Relaxed structures: InMnVF6

Films of InMnVF6 with (11-20) faces were cut to different thicknesses. Each has the bulk's composition, and bare surfaces. The in-plane lattice was held at the bulk's, and all atoms relaxed.

The (11-20) surface of InMnVF6 (P312), 5.5 Å film, spin-polarized, relaxed in r2SCAN:
18
Lattice="5.7258 0 0 0 9.5066 0 0 0 17.9758" pbc="T T F"
In 3.916 2.402 6.162
F 2.928 4.129 7.117
F 0.544 6.117 7.638
F 5.249 8.888 7.78
F 0.057 3.193 7.864
F 2.332 8.738 8.062
F 3.592 1.755 8.442
V 0.864 7.71 8.503
Mn 1.773 4.6 8.646
Mn 3.952 9.353 9.33
V 4.861 2.957 9.472
F 2.134 6.508 9.534
F 3.394 3.985 9.914
F 5.668 7.947 10.112
F 0.476 4.135 10.195
F 5.182 1.363 10.338
F 2.798 8.882 10.859
In 1.81 7.156 11.814

The (11-20) surface of InMnVF6 (P312), 5.5 Å film, spin-polarized, relaxed in PBEsol:
18
Lattice="5.6976 0 0 0 9.4848 0 0 0 17.9758" pbc="T T F"
In 3.902 2.375 6.17
F 2.867 4.135 7.047
F 0.538 6.107 7.636
F 0.069 3.162 7.829
F 5.148 8.833 7.83
F 2.234 8.778 8.11
F 3.552 1.756 8.468
V 0.824 7.678 8.536
Mn 1.812 4.6 8.618
V 4.873 2.936 9.44
Mn 3.886 9.343 9.358
F 2.146 6.498 9.508
F 3.463 4.035 9.866
F 0.55 4.091 10.146
F 5.628 7.904 10.147
F 5.159 1.365 10.34
F 2.83 8.877 10.929
In 1.795 7.117 11.806

The (11-20) surface of InMnVF6 (P312), 8.2 Å film, spin-polarized, relaxed in r2SCAN:
27
Lattice="5.7258 0 0 0 9.5066 0 0 0 20.7138" pbc="T T F"
F 0.691 3.221 6.642
F 0.787 6.501 6.756
F 0.688 9.335 6.753
In 2.249 1.692 7.254
Mn 5.692 4.736 7.614
V 5.621 7.932 7.639
F 4.537 6.378 8.2
F 4.475 9.018 8.693
F 4.521 3.508 8.911
F 1.045 8.055 9.179
F 1.077 4.524 9.35
F 0.919 1.692 9.467
V 0 3.19 10.357
In 2.863 6.254 10.357
Mn 0 9.48 10.357
F 4.807 1.692 11.247
F 4.649 4.524 11.364
F 4.68 8.055 11.535
F 1.205 3.508 11.803
F 1.251 9.018 12.021
F 1.189 6.378 12.514
Mn 0.034 4.736 13.1
V 0.105 7.932 13.075
In 3.477 1.692 13.459
F 4.939 6.501 13.958
F 5.038 9.335 13.961
F 5.035 3.221 14.072

The (11-20) surface of InMnVF6 (P312), 8.2 Å film, spin-polarized, relaxed in PBEsol:
27
Lattice="5.6976 0 0 0 9.4848 0 0 0 20.7138" pbc="T T F"
F 0.843 3.289 6.652
F 0.756 9.272 6.72
F 0.836 6.485 6.752
In 2.328 1.676 7.336
Mn 0.055 4.734 7.64
V 5.65 7.909 7.636
F 4.581 6.346 8.222
F 4.492 9 8.67
F 4.564 3.441 8.848
F 1.071 8.056 9.189
F 1.096 4.532 9.415
F 0.97 1.678 9.537
V 0 3.175 10.357
In 2.849 6.287 10.357
Mn 0 9.46 10.357
F 4.728 1.678 11.177
F 4.602 4.532 11.299
F 4.626 8.056 11.525
F 1.134 3.441 11.866
F 1.205 9 12.044
F 1.117 6.346 12.492
Mn 5.642 4.734 13.074
V 0.048 7.909 13.077
In 3.37 1.676 13.378
F 4.862 6.485 13.962
F 4.942 9.272 13.993
F 4.854 3.289 14.062

The (11-20) surface of InMnVF6 (P312), 11.0 Å film, spin-polarized, relaxed in r2SCAN:
36
Lattice="5.7258 0 0 0 9.5066 0 0 0 23.4518" pbc="T T F"
F 0.849 3.255 6.687
F 0.87 6.518 6.795
F 0.669 9.355 6.783
In 2.307 1.644 7.361
Mn 0.048 4.744 7.619
V 5.633 7.925 7.641
F 4.559 6.347 8.158
F 4.424 8.949 8.688
F 4.509 3.53 8.825
F 1.018 8.06 9.21
F 0.881 1.681 9.446
F 1.013 4.544 9.463
V 5.619 3.183 10.337
In 2.911 6.295 10.332
Mn 5.652 9.492 10.341
F 4.602 1.71 11.029
F 4.61 4.531 11.409
F 4.654 8.058 11.6
F 1.072 3.305 11.852
F 1.116 9.284 12.043
F 1.124 6.463 12.423
In 2.815 1.541 13.12
Mn 0.074 4.739 13.111
V 0.107 7.936 13.114
F 4.845 6.434 14.006
F 4.712 9.297 13.989
F 4.708 3.306 14.242
F 1.217 8.283 14.627
F 1.302 4.196 14.764
F 1.166 1.594 15.294
V 0.093 3.171 15.811
Mn 5.678 9.497 15.833
In 3.419 6.397 16.091
F 4.855 1.765 16.656
F 5.057 4.602 16.669
F 4.877 8.008 16.765

The (11-20) surface of InMnVF6 (P312), 11.0 Å film, spin-polarized, relaxed in PBEsol:
36
Lattice="5.6976 0 0 0 9.4848 0 0 0 23.4518" pbc="T T F"
F 0.932 3.32 6.693
F 0.782 9.273 6.729
F 0.894 6.491 6.779
In 2.364 1.665 7.422
V 5.681 7.913 7.639
Mn 0.1 4.745 7.652
F 4.615 6.335 8.213
F 4.471 8.968 8.648
F 4.54 3.476 8.795
F 1.053 8.056 9.226
F 0.921 1.662 9.5
F 1.042 4.522 9.495
V 5.609 3.163 10.345
In 2.924 6.287 10.339
Mn 5.639 9.471 10.351
F 4.564 1.696 11.003
F 4.598 4.532 11.382
F 4.645 8.013 11.561
F 1.053 3.271 11.891
F 1.099 9.274 12.07
F 1.134 6.438 12.448
In 2.774 1.545 13.113
Mn 0.059 4.728 13.101
V 0.089 7.906 13.107
F 4.777 6.405 13.952
F 4.655 9.265 13.957
F 4.645 3.314 14.226
F 1.158 8.218 14.657
F 1.227 4.225 14.804
F 1.082 1.593 15.238
Mn 5.597 0.003 15.8
V 0.017 3.171 15.812
In 3.333 6.407 16.03
F 4.803 1.748 16.672
F 4.915 4.531 16.723
F 4.765 8.063 16.758
